Relaxed structures: CsRbMg2Sb2

In CsRbMg2Sb2, a fraction x of the Cs atoms was replaced by K. Every composition used one cell of 12 atoms with 2 of these sites, and the atoms and the lattice relaxed.

CsRbMg2Sb2 (P4mm), relaxed in r2SCAN+D3(BJ) (our DFT code):
{"group": "P4mm", "cell": {"a": 4.876, "c": 8.727}, "sites": [["Cs", "1a", 0, 0, 0.01], ["Mg", "2c", 0, 0.5, 0.646], ["Rb", "1b", 0.5, 0.5, 0.2987], ["Sb", "1a", 0, 0, 0.4615], ["Sb", "1b", 0.5, 0.5, 0.8291]]}

CsRbMg2Sb2 (P4mm), relaxed in PBEsol+D3(BJ) (SIESTA):
{"group": "P4mm", "cell": {"a": 4.784, "c": 8.517}, "sites": [["Cs", "1b", 0.5, 0.5, 0.0092], ["Mg", "2c", 0, 0.5, 0.6468], ["Rb", "1a", 0, 0, 0.2954], ["Sb", "1a", 0, 0, 0.84], ["Sb", "1b", 0.5, 0.5, 0.4531]]}

CsKRb2Mg4Sb4 (I4mm), relaxed in PBEsol (our DFT code):
{"group": "I4mm", "cell": {"a": 6.847, "c": 17.088}, "sites": [["Cs", "2a", 0, 0, 0.5067], ["K", "2a", 0, 0, 0.9908], ["Mg", "8c", 0.248, 0.248, 0.3244], ["Rb", "4b", 0, 0.5, 0.1488], ["Sb", "2a", 0, 0, 0.2261], ["Sb", "2a", 0, 0, 0.7319], ["Sb", "4b", 0, 0.5, 0.4203]]}

CsKRb2Mg4Sb4 (I4mm), relaxed in vdW-DF3-opt1 (Quantum ESPRESSO):
{"group": "I4mm", "cell": {"a": 6.824, "c": 16.944}, "sites": [["Cs", "2a", 0, 0, 0.5085], ["K", "2a", 0, 0, 0.9931], ["Mg", "8c", 0.248, 0.248, 0.3244], ["Rb", "4b", 0, 0.5, 0.1469], ["Sb", "2a", 0, 0, 0.2246], ["Sb", "2a", 0, 0, 0.7316], ["Sb", "4b", 0, 0.5, 0.4211]]}

CsKRb2Mg4Sb4 (I4mm), relaxed in r2SCAN+D3(BJ) (our DFT code):
{"group": "I4mm", "cell": {"a": 6.853, "c": 17.085}, "sites": [["Cs", "2a", 0, 0, 0.5098], ["K", "2a", 0, 0, 0.9921], ["Mg", "8c", 0.248, 0.248, 0.3244], ["Rb", "4b", 0, 0.5, 0.1467], ["Sb", "2a", 0, 0, 0.2264], ["Sb", "2a", 0, 0, 0.7335], ["Sb", "4b", 0, 0.5, 0.4193]]}

CsKRb2Mg4Sb4 (I4mm), relaxed in PBEsol+D3(BJ) (SIESTA):
{"group": "I4mm", "cell": {"a": 6.725, "c": 16.733}, "sites": [["Cs", "2a", 0, 0, 0.5084], ["K", "2a", 0, 0, 0.9947], ["Mg", "8c", 0.248, 0.248, 0.3244], ["Rb", "4b", 0, 0.5, 0.1461], ["Sb", "2a", 0, 0, 0.2217], ["Sb", "2a", 0, 0, 0.7287], ["Sb", "4b", 0, 0.5, 0.424]]}

KRbMg2Sb2 (P4mm), relaxed in vdW-DF3-opt1 (Quantum ESPRESSO):
{"group": "P4mm", "cell": {"a": 4.794, "c": 8.293}, "sites": [["K", "1b", 0.5, 0.5, 0.9982], ["Mg", "2c", 0, 0.5, 0.6501], ["Rb", "1a", 0, 0, 0.2918], ["Sb", "1a", 0, 0, 0.8495], ["Sb", "1b", 0.5, 0.5, 0.4516]]}

KRbMg2Sb2 (P4mm), relaxed in PBEsol+D3(BJ) (SIESTA):
{"group": "P4mm", "cell": {"a": 4.728, "c": 8.202}, "sites": [["K", "1b", 0.5, 0.5, 0.9993], ["Mg", "2c", 0, 0.5, 0.65], ["Rb", "1a", 0, 0, 0.2912], ["Sb", "1a", 0, 0, 0.855], ["Sb", "1b", 0.5, 0.5, 0.4458]]}
